Computed properties of Sc4AsS3 (I4/mmm)

The starting structure is a calculated one from the Alexandria database (agm002237317).

Method
Structure relaxed by r2SCAN in the program VASP. Relaxed separately: PBEsol (VASP) and the machine-learned potential MACE-MPA-0.

Computing times, on virtual CPUs of a shared AMD EPYC server
Method | k-points | One run
r2SCAN (VASP) | 10×10×10 | not given
r2SCAN (GPAW) | 10×10×10 | 57 min on 8 CPUs
PBEsol (VASP) | 10×10×10 | not given
MACE-MPA-0 | n/a | under 1 s on 1 CPU
One run is the wall time to compute the 8-atom cell from scratch, at fixed geometry with those k-points, plus any analysis of its bands, orbitals and charges, which differs between methods.

The formation energy's elemental references include the S8 molecule. The density of states is a broadened average over interpolated bands, and can be 20% or more from the value at the Fermi level itself.

Structure
data_Sc4AsS3
_symmetry_space_group_name_H-M 'I4/mmm'
_symmetry_Int_Tables_number 139
_cell_length_a 5.292
_cell_length_b 5.292
_cell_length_c 10.571
_cell_angle_alpha 90
_cell_angle_beta 90
_cell_angle_gamma 90
loop_
_atom_site_label
_atom_site_fract_x
_atom_site_fract_y
_atom_site_fract_z
S1 0 0 0.5
S2 0 0.5 0.25
Sc1 0 0.5 0
Sc2 0 0 0.2509
As1 0 0 0

Stability
At 0 K, MACE-MPA-0 finds no imaginary vibration in a supercell of 64 atoms.

Properties
Method | Formation energy (eV/atom) | Volume per atom (Å³) | Bulk modulus (GPa) | Density of states at E_F (states/eV per atom)
r2SCAN | −2.002 | 18.50 | n/a | 0.47
PBEsol | −1.858 | 17.83 | n/a | 0.46
MACE-MPA-0 | −1.760 | 18.37 | 101 | n/a

It has no band gap in r2SCAN, and the states at the Fermi level are mainly Sc d.